Relaxed structures: CuSbSe2

In CuSbSe2, every Se atom was replaced by S or Te. Each began in the structure of CuSbSe2, and the atoms and the lattice relaxed within its symmetry.

CuSbS2 (R3m), unstable to distortion according to a learned potential, relaxed in PBE (Quantum ESPRESSO) (doubtful):
{"group": "R3m", "cell": {"a": 3.797, "c": 21.597}, "sites": [["Cu", "3a", 0, 0, 0.5042], ["S", "3a", 0, 0, 0.3976], ["S", "3a", 0, 0, 0.8607], ["Sb", "3a", 0, 0, 0.9875]]}

CuSbS2 (R3m), held on the lattice of CuSbSe2, relaxed in PBE (Quantum ESPRESSO) (doubtful):
{"group": "R3m", "cell": {"a": 4.13, "c": 21.615}, "sites": [["Cu", "3a", 0, 0, 0.4688], ["S", "3a", 0, 0, 0.138], ["S", "3a", 0, 0, 0.6266], ["Sb", "3a", 0, 0, 0.0166]]}
